Li3Mn3SbO8 (C2/m)

The starting structure is Materials Project mp-756729.

The geometry is from PBEsol (VASP, 520 eV cutoff) under symmetry constraints. Single-point runs followed with LAK (VASP). Values from the machine-learned potential MACE-MPA-0 follow a separate relaxation.

Computing times, on virtual CPUs of a shared server
Method | k-points | One run
PBEsol (VASP) | 7×7×7 | 4.3 min on 16 CPUs
LAK (VASP) | 7×7×7 | 10 min on 16 CPUs
MACE-MPA-0 | n/a | under 1 s on 1 CPU
One run is the wall time to compute the 15-atom cell from scratch, at fixed geometry with those k-points, plus any analysis of its bands, orbitals and charges, which differs between methods.

The formation energy's elemental references include antiferromagnetic fcc Mn. Bulk Li3Mn3SbO8 was computed with one antiparallel order, which can lower its symmetry. At its relaxed geometry under PBEsol, the parallel order ends about 60 meV per magnetic atom higher, and no other order was tried.

The crystal is monoclinic (C2/m). Its primitive cell in extended XYZ format, in Å:
15
Lattice="5.9788 -0.0009 -0.0006 2.9818 -1.786 4.9666 2.8222 -5.2708 -0.0006" pbc="T T T"
Li 1.411 -2.635 0
Li 2.989 0 0
Li 1.491 -0.893 2.483
O 3.109 -1.862 1.523
O 7.636 -2.668 3.733
O 5.956 -5.473 3.733
O 8.674 -5.195 3.443
O 7.349 -4.402 0.997
O 4.147 -4.389 1.232
O 5.827 -1.585 1.232
O 4.434 -2.656 3.969
Mn 4.48 -0.893 2.483
Mn 2.902 -3.528 2.483
Mn 4.401 -2.636 -0.001
Sb 0 0 0

At 0 K, MACE-MPA-0 finds it unstable, with imaginary vibration at the zone centre (down to 51i cm⁻¹).

Band gap (eV): PBEsol gives 0.09, LAK gives 0.37
Formation energy (eV/atom): PBEsol gives −1.738
Spin moment per atom (μB): PBEsol gives 0.20, LAK gives 0.20
Volume per atom (Å³): PBEsol gives 10.43, MACE-MPA-0 gives 11.19
Bulk modulus (GPa): MACE-MPA-0 gives 87

The PBEsol gap is so narrow that the bands may be crossed or inverted.